Relaxed structures from a DFT study of interstitial Cr in SnO2 (P42/mnm)

They can include metastable forms and reference structures, such as a clean host or a free molecule. Learned potentials proposed many of the starting structures, and made any amorphous part.

A periodic cell (CrO48Sn24, charge +5, net moment 1 μB), relaxed in HSE06:
73
Lattice="9.5187 0 0 0 9.5187 0 0 0 9.6027" pbc="T T T"
Cr 2.403 0 0
O 6.301 1.475 0.001
O 1.383 1.552 0
O 8.129 3.236 0
O 3.357 3.292 0
Sn 4.823 4.768 0
Sn 9.506 4.752 0
O 1.453 6.228 0
O 6.2 6.283 0
O 3.426 7.968 0
O 8.029 8.044 -0.001
Sn 5.124 9.414 0.001
O 3.61 0.722 1.33
O 1.204 8.8 1.326
Sn 7.147 2.45 1.632
Sn 2.414 2.534 1.636
O 0.96 3.904 1.608
O 5.735 3.889 1.606
O 3.851 5.617 1.607
O 8.592 5.628 1.605
Sn 2.396 6.985 1.637
Sn 7.184 7.071 1.63
O 8.561 0.922 1.676
O 5.767 8.594 1.676
Sn 0.06 0.053 3.221
O 1.501 1.49 3.163
O 6.115 1.486 3.16
O 3.407 3.257 3.222
O 8.075 3.271 3.248
Sn 0.003 4.74 3.218
Sn 4.805 4.778 3.216
O 6.257 6.244 3.249
O 1.403 6.26 3.222
O 3.31 8.028 3.163
O 8.216 8.03 3.161
Sn 4.747 9.469 3.218
O 3.806 0.848 4.802
O 8.586 0.897 4.804
Sn 7.103 2.299 4.799
Sn 2.41 2.371 4.802
O 0.965 3.844 4.802
O 5.733 3.842 4.801
O 3.845 5.675 4.801
O 8.596 5.677 4.802
Sn 2.399 7.148 4.801
Sn 7.227 7.22 4.803
O 5.744 8.622 4.799
O 1.004 8.671 4.801
Sn 0.063 0.05 6.385
O 1.5 1.491 6.44
O 6.113 1.49 6.441
O 3.407 3.26 6.381
O 8.071 3.275 6.354
Sn 0.004 4.742 6.386
Sn 4.806 4.78 6.386
O 6.253 6.249 6.355
O 1.403 6.262 6.381
O 3.309 8.029 6.439
O 8.213 8.034 6.443
Sn 4.75 9.466 6.382
O 8.562 0.926 7.926
O 5.768 8.598 7.928
Sn 7.145 2.449 7.973
Sn 2.414 2.534 7.966
O 0.958 3.903 7.995
O 5.736 3.891 7.997
O 3.85 5.615 7.996
O 8.593 5.63 7.997
Sn 2.396 6.985 7.966
Sn 7.182 7.07 7.971
O 3.607 0.72 8.277
O 1.2 8.798 8.273
Sn 9.203 0.108 9.602

A periodic cell (CrO48Sn24, charge +6), relaxed in DD-RSH-CAM:
73
Lattice="9.5187 0 0 0 9.5187 0 0 0 9.6027" pbc="T T T"
Cr 2.807 0.139 0.028
O 1.492 1.432 0.003
O 6.218 1.626 0.004
O 3.258 3.297 0.003
O 8.085 3.33 0.003
Sn 4.758 4.795 -0.001
O 6.199 6.302 0
O 7.811 8.23 0
Sn 6.04 9.267 0
O 3.579 0.75 1.289
O 1.216 8.782 1.347
O 8.551 0.918 1.595
Sn 7.156 2.529 1.642
O 0.869 3.941 1.601
O 5.684 3.926 1.597
O 3.809 5.677 1.597
O 8.617 5.686 1.604
Sn 2.31 2.645 1.672
Sn 2.304 7.003 1.68
Sn 7.139 6.973 1.702
O 5.68 8.503 1.711
O 1.479 1.504 3.14
O 6.126 1.463 3.123
O 8.147 8.046 3.147
Sn 9.501 0.085 3.224
O 3.358 3.276 3.216
O 8.05 3.293 3.245
Sn 4.765 4.789 3.235
O 1.377 6.266 3.249
O 3.289 8.08 3.156
Sn 9.486 4.757 3.253
O 6.222 6.222 3.276
Sn 4.799 9.44 3.276
O 3.825 0.864 4.801
O 8.541 0.93 4.814
Sn 2.391 2.366 4.803
Sn 7.053 2.359 4.806
O 0.944 3.829 4.799
O 5.645 3.823 4.803
O 3.799 5.704 4.799
O 8.588 5.676 4.802
Sn 2.37 7.191 4.798
Sn 7.235 7.171 4.802
O 5.76 8.592 4.806
O 0.949 8.704 4.796
Sn 9.489 4.751 6.349
O 6.218 6.219 6.326
O 1.381 6.257 6.342
Sn 4.792 9.443 6.335
Sn 0.001 0.06 6.4
O 3.358 3.275 6.39
O 8.045 3.299 6.361
Sn 4.76 4.79 6.37
O 3.284 8.082 6.442
O 1.479 1.505 6.46
O 6.117 1.467 6.486
O 8.139 8.042 6.453
Sn 2.314 2.631 7.934
Sn 2.292 7.009 7.915
Sn 7.138 6.97 7.899
O 5.674 8.502 7.895
O 8.54 0.927 8.007
Sn 7.155 2.529 7.964
O 0.872 3.934 8.003
O 5.682 3.927 8.008
O 3.804 5.681 8.006
O 8.618 5.684 7.996
O 1.139 8.755 8.179
O 3.542 0.752 8.335
Sn 9.386 0.044 9.594
Sn 9.476 4.811 9.601
O 1.445 6.259 9.601
O 3.313 8.111 9.599

A periodic cell (CrO48Sn24, charge +5, net moment 1 μB), relaxed in DD-RSH-CAM:
73
Lattice="9.5187 0 0 0 9.5187 0 0 0 9.6027" pbc="T T T"
O 6.273 1.496 0.01
O 3.266 3.317 0.035
O 8.065 3.312 0.007
Cr 2.692 0.157 0.26
O 1.328 8.798 1.192
O 3.588 0.794 1.422
O 8.621 0.919 1.609
Sn 7.148 2.464 1.634
O 0.841 3.946 1.607
O 5.684 3.873 1.601
O 3.856 5.648 1.606
O 8.614 5.719 1.578
Sn 2.392 6.989 1.633
Sn 7.159 7.066 1.646
Sn 2.31 2.699 1.692
O 5.679 8.559 1.698
O 1.478 1.516 3.139
O 6.157 1.446 3.16
O 3.356 3.308 3.239
O 8.045 3.29 3.232
Sn 4.809 4.793 3.234
Sn 9.456 4.792 3.236
O 6.252 6.249 3.234
O 1.397 6.276 3.198
O 3.297 8.077 3.151
O 8.143 8.086 3.156
Sn 9.461 0.142 3.283
Sn 4.818 9.431 3.307
O 3.821 0.886 4.79
Sn 2.387 2.384 4.814
Sn 7.062 2.379 4.823
O 0.936 3.841 4.778
O 5.66 3.841 4.808
O 3.827 5.715 4.792
O 8.604 5.69 4.809
Sn 2.366 7.174 4.782
Sn 7.219 7.168 4.808
O 5.732 8.584 4.844
O 0.946 8.693 4.766
O 8.548 0.958 4.86
Sn 0.038 0.022 6.413
O 1.508 1.479 6.439
O 3.359 3.279 6.402
O 8.033 3.32 6.379
Sn 0.002 4.737 6.366
Sn 4.764 4.799 6.386
O 1.42 6.238 6.352
O 6.256 6.193 6.353
O 8.146 8.04 6.424
O 3.252 8.096 6.42
Sn 4.726 9.489 6.36
O 6.096 1.484 6.473
O 5.716 8.498 7.808
Sn 7.176 7.02 7.921
Sn 2.326 7.053 7.932
O 8.565 0.968 7.961
Sn 2.378 2.529 7.963
Sn 7.143 2.479 7.973
O 0.906 3.875 8.008
O 5.666 3.876 8.014
O 3.828 5.689 8.007
O 8.64 5.686 7.993
O 0.987 8.683 8.091
O 3.625 0.734 8.396
Sn 9.294 0.031 9.546
Sn 5.473 9.263 9.525
O 1.463 1.456 9.581
Sn 4.786 4.779 9.598
Sn 9.483 4.793 9.583
O 1.475 6.238 9.595
O 6.19 6.296 9.593
O 3.422 8.088 9.597
O 7.782 8.216 9.587

A periodic cell (CrO48Sn24, charge +4, net moment 2 μB), relaxed in DD-RSH-CAM:
73
Lattice="9.5187 0 0 0 9.5187 0 0 0 9.6027" pbc="T T T"
Cr 2.404 0 0
Sn 9.211 0.067 0
O 1.402 1.537 0
O 6.325 1.48 0
O 3.326 3.302 0
O 8.116 3.263 0
Sn 4.819 4.756 0
Sn 9.509 4.763 0
O 1.484 6.217 0
O 6.212 6.256 0
O 3.408 7.982 0
O 8.004 8.039 0
Sn 5.117 9.454 0
O 3.607 0.727 1.317
O 1.204 8.793 1.317
Sn 2.4 2.537 1.643
Sn 7.159 2.451 1.633
O 0.944 3.901 1.608
O 5.718 3.868 1.601
O 3.866 5.619 1.607
O 8.61 5.652 1.601
Sn 2.41 6.983 1.643
Sn 7.17 7.068 1.633
O 8.582 0.92 1.66
O 5.746 8.599 1.659
Sn 0.032 0.062 3.236
O 1.495 1.485 3.168
O 6.14 1.473 3.158
O 3.392 3.261 3.216
O 8.073 3.272 3.23
Sn 9.511 4.746 3.227
Sn 4.817 4.774 3.226
O 6.256 6.247 3.23
O 1.418 6.258 3.216
O 3.316 8.034 3.168
O 8.189 8.047 3.158
Sn 4.778 9.458 3.235
O 3.822 0.852 4.802
O 8.578 0.923 4.802
Sn 7.095 2.35 4.802
Sn 2.412 2.377 4.801
O 0.966 3.843 4.802
O 5.713 3.848 4.801
O 3.845 5.676 4.801
O 8.615 5.672 4.801
Sn 2.398 7.142 4.801
Sn 7.234 7.17 4.801
O 5.75 8.597 4.801
O 0.989 8.666 4.801
Sn 0.032 0.062 6.367
O 1.495 1.485 6.434
O 6.14 1.473 6.445
O 3.392 3.261 6.387
O 8.073 3.272 6.373
Sn 9.51 4.746 6.376
Sn 4.817 4.774 6.377
O 6.256 6.247 6.372
O 1.418 6.258 6.387
O 3.315 8.034 6.435
O 8.188 8.047 6.445
Sn 4.778 9.457 6.369
O 8.582 0.92 7.943
O 5.747 8.599 7.944
Sn 2.4 2.537 7.96
Sn 7.159 2.451 7.97
O 0.944 3.901 7.995
O 5.718 3.868 8.003
O 3.866 5.619 7.995
O 8.611 5.651 8.002
Sn 2.41 6.982 7.96
Sn 7.17 7.068 7.97
O 3.607 0.727 8.285
O 1.203 8.792 8.286

A periodic cell (CrO48Sn24, charge +3, net moment 3 μB), relaxed in DD-RSH-CAM:
73
Lattice="9.5187 0 0 0 9.5187 0 0 0 9.6027" pbc="T T T"
Cr 2.405 0 0
Sn 9.229 0.058 0
O 6.332 1.478 0
O 1.382 1.578 0
O 3.331 3.312 0
O 8.109 3.277 0
Sn 4.813 4.759 0
Sn 9.516 4.76 0
O 1.479 6.207 0
O 6.219 6.242 0
O 3.428 7.942 0
O 7.996 8.041 0
Sn 5.1 9.461 0
O 3.68 0.761 1.381
O 1.13 8.758 1.383
Sn 7.164 2.444 1.632
Sn 2.402 2.52 1.633
O 0.945 3.9 1.614
O 5.718 3.861 1.601
O 3.865 5.62 1.613
O 8.611 5.658 1.6
Sn 2.407 7 1.633
Sn 7.166 7.076 1.632
O 8.576 0.92 1.656
O 5.753 8.599 1.656
Sn 0.055 0.034 3.213
O 1.494 1.487 3.172
O 6.156 1.475 3.166
O 3.378 3.271 3.215
O 8.076 3.279 3.229
Sn 4.816 4.765 3.224
Sn 9.512 4.755 3.225
O 1.431 6.249 3.216
O 6.252 6.24 3.229
O 3.315 8.032 3.171
O 8.173 8.045 3.166
Sn 4.754 9.486 3.212
O 3.817 0.871 4.801
O 8.606 0.909 4.801
Sn 7.118 2.337 4.801
Sn 2.403 2.381 4.801
O 0.958 3.848 4.802
O 5.717 3.838 4.801
O 3.852 5.671 4.801
O 8.611 5.683 4.801
Sn 2.409 7.138 4.801
Sn 7.211 7.183 4.801
O 0.993 8.647 4.801
O 5.722 8.611 4.802
Sn 0.055 0.034 6.39
O 1.494 1.487 6.431
O 6.155 1.475 6.437
O 3.378 3.271 6.388
O 8.076 3.279 6.374
Sn 4.816 4.765 6.378
Sn 9.512 4.755 6.378
O 1.431 6.249 6.388
O 6.252 6.24 6.374
O 3.315 8.032 6.432
O 8.173 8.045 6.437
Sn 4.754 9.486 6.391
O 8.576 0.92 7.946
O 5.753 8.598 7.947
Sn 7.164 2.444 7.971
Sn 2.403 2.519 7.97
O 0.945 3.9 7.989
O 5.718 3.861 8.003
O 3.865 5.62 7.99
O 8.611 5.658 8.002
Sn 2.408 7 7.97
Sn 7.166 7.075 7.971
O 3.68 0.761 8.22
O 1.13 8.758 8.221

A periodic cell (CrO48Sn24, charge +6, net moment 4 μB), relaxed in DD-RSH-CAM:
73
Lattice="9.5187 0 0 0 9.5187 0 0 0 9.6027" pbc="T T T"
Sn 9.157 0.105 0.002
O 6.307 1.504 -0.001
O 3.36 3.304 0.001
O 8.083 3.28 -0.001
Sn 4.814 4.784 0.001
Sn 9.481 4.769 0
O 1.416 6.249 -0.001
O 6.212 6.273 0
O 3.355 8.011 0.004
O 7.987 8.049 0
Sn 5.141 9.445 -0.001
O 3.621 0.736 1.332
O 1.15 8.814 1.342
Sn 2.447 2.54 1.64
Sn 7.124 2.482 1.642
O 0.97 3.881 1.565
O 5.693 3.92 1.623
O 8.603 5.633 1.622
O 3.806 5.672 1.566
Sn 2.328 7.015 1.64
Sn 7.172 7.07 1.643
O 8.562 0.954 1.677
O 5.731 8.599 1.677
Sn 0.081 0.047 3.198
O 1.503 1.524 3.159
O 6.116 1.503 3.179
O 3.406 3.306 3.237
Sn 0.045 4.67 3.158
Sn 4.731 4.883 3.158
O 1.371 6.246 3.237
O 3.275 8.03 3.16
O 8.178 8.048 3.179
Sn 4.698 9.503 3.202
O 8.037 3.313 3.274
O 6.258 6.239 3.275
O 3.783 0.883 4.802
O 8.636 0.87 4.798
Sn 7.18 2.207 4.8
Sn 2.397 2.389 4.801
O 5.723 3.839 4.802
O 0.934 3.861 4.801
O 3.843 5.692 4.802
O 8.572 5.713 4.801
Sn 2.38 7.163 4.802
Sn 7.116 7.345 4.801
O 0.994 8.669 4.801
O 5.66 8.682 4.801
O 8.038 3.311 6.327
O 6.258 6.24 6.328
Sn 0.076 0.052 6.397
O 1.501 1.522 6.443
O 6.118 1.502 6.423
O 3.405 3.306 6.367
Sn 0.046 4.67 6.444
Sn 4.732 4.882 6.445
O 1.371 6.247 6.367
O 3.275 8.03 6.445
O 8.178 8.05 6.423
Sn 4.699 9.503 6.4
O 8.566 0.952 7.926
O 5.732 8.598 7.925
Sn 2.447 2.539 7.964
Sn 7.124 2.482 7.96
O 0.97 3.881 8.037
O 5.693 3.919 7.98
O 8.602 5.633 7.979
O 3.808 5.671 8.037
Sn 2.331 7.012 7.964
Sn 7.172 7.07 7.96
O 3.621 0.737 8.27
O 1.161 8.817 8.277
Cr 2.391 0.018 9.601
O 1.422 1.541 9.6

A periodic cell (CrO48Sn24, charge +5, net moment 3 μB), relaxed in DD-RSH-CAM:
73
Lattice="9.5187 0 0 0 9.5187 0 0 0 9.6027" pbc="T T T"
Cr 2.408 0.024 0
O 1.406 1.546 0.002
O 6.316 1.484 0
O 3.338 3.303 -0.001
O 8.103 3.262 0
Sn 4.826 4.759 0
Sn 9.503 4.755 0.001
O 1.442 6.239 0.001
O 6.212 6.26 0
O 8.005 8.044 0
Sn 5.126 9.443 0.001
O 3.617 0.734 1.325
O 1.188 8.806 1.326
Sn 2.415 2.547 1.647
Sn 7.148 2.458 1.638
O 0.948 3.899 1.613
O 5.704 3.883 1.613
O 3.828 5.647 1.565
O 8.598 5.632 1.606
Sn 2.367 7.004 1.636
Sn 7.18 7.066 1.632
O 8.579 0.93 1.672
O 5.75 8.593 1.664
Sn 0.085 0.027 3.199
O 1.52 1.488 3.162
O 6.142 1.473 3.182
O 3.423 3.279 3.235
Sn 9.506 4.743 3.228
Sn 4.751 4.857 3.153
O 1.421 6.249 3.22
O 6.253 6.227 3.244
O 3.315 8.015 3.166
O 8.202 8.035 3.153
Sn 4.765 9.45 3.229
O 8.056 3.265 3.255
O 3.824 0.855 4.801
O 8.656 0.856 4.803
Sn 7.206 2.211 4.801
Sn 2.403 2.37 4.802
O 0.964 3.837 4.802
O 5.738 3.825 4.802
O 3.859 5.665 4.801
O 8.6 5.662 4.801
Sn 2.391 7.144 4.801
Sn 7.251 7.188 4.801
O 5.755 8.6 4.799
O 1.013 8.658 4.801
O 8.055 3.266 6.347
Sn 0.087 0.025 6.406
O 1.52 1.489 6.442
O 6.141 1.474 6.421
O 3.423 3.279 6.368
Sn 9.505 4.744 6.375
Sn 4.75 4.857 6.449
O 1.421 6.249 6.382
O 6.253 6.228 6.358
O 3.316 8.016 6.437
O 8.2 8.036 6.449
Sn 4.768 9.447 6.37
O 8.579 0.931 7.93
O 5.749 8.594 7.94
Sn 2.413 2.548 7.957
Sn 7.148 2.458 7.965
O 0.946 3.899 7.99
O 5.704 3.883 7.99
O 3.827 5.647 8.038
O 8.599 5.632 7.997
Sn 2.365 7.006 7.967
Sn 7.18 7.066 7.971
O 3.612 0.732 8.284
O 1.183 8.804 8.271
Sn 9.183 0.095 9.602
O 3.381 7.999 9.602
